Monoclinic Pb4Sn4S2Te5Se from first principles

Pb4Sn4S2Te5Se was built from Pb2Sn2SSe3 (R-3m; itself made from PbSe by substitution) by replacing 83.3% of the Se by Te in an ordered pattern.

How was it computed?
We optimised the atoms and lattice with plane-wave r2SCAN in VASP, keeping the symmetry. We then ran the hybrid HSE06 (VASP) on the result. For comparison we relaxed it with PBEsol (VASP).

Computing times, on virtual CPUs of a shared Intel Xeon server
Method | k-points | One run
r2SCAN (VASP) | 6×4×2 | 4.5 min on 8 CPUs
PBEsol (VASP) | 6×4×2 | 4.8 min on 4 CPUs
revTPSS (VASP) | 6×4×2 | 32 min on 1 CPU
PBE0 (VASP) | 4×2×1 | 5.7 min on 12 CPUs
HSE06 (VASP) | 4×2×1 | 6 min on 12 CPUs
One run is the wall time to compute the 16-atom cell from scratch, at fixed geometry with those k-points, plus any analysis of its bands, orbitals and charges, which differs between methods.

Spin-orbit coupling is left out of the properties listed below, though the crystal holds Pb and Te. The formation energy's elemental references include the S8 molecule.

What does the calculation predict?
Property | Method and value
Band gap (eV) | r2SCAN gives 0.18, HSE06 gives 0.32, PBEsol gives 0.00
Formation energy (eV/atom) | r2SCAN gives −0.427, PBEsol gives −0.380
Volume per atom (Å³) | r2SCAN gives 30.82, PBEsol gives 29.60

The r2SCAN gap is so narrow that the bands may be crossed or inverted. PBE0 typically makes a semiconductor's gap 0.5 eV too wide. The hybrid PBE0 in the program VASP disagrees on the band gap, giving 0.92 eV.

What is known of its stability?
At 0 K, the machine-learned potential PET-MAD-S 1.6 finds it unstable, with imaginary vibration at the zone centre (down to 35i cm⁻¹). Its r2SCAN energy of mixing from Pb2Sn2SSe3 and Pb2Sn2STe3 in the R-3m structure is +7 meV/atom.

Where are the atoms?
Monoclinic, P2/m (No. 10), with a = 7.681 Å, b = 4.437 Å, c = 14.692 Å, β = 100.0°
S 1a (0, 0, 0), 1e (1/2, 1/2, 0)
Te 2n (0.251, 1/2, 0.2530), 2m (0.749, 0, 0.2459), 1g (1/2, 0, 1/2)
Se 1f (0, 1/2, 1/2)
Sn 2n (0.366, 1/2, 0.6238), 2m (0.118, 0, 0.3807)
Pb 2m (0.369, 0, 0.1122), 2n (0.872, 1/2, 0.1105)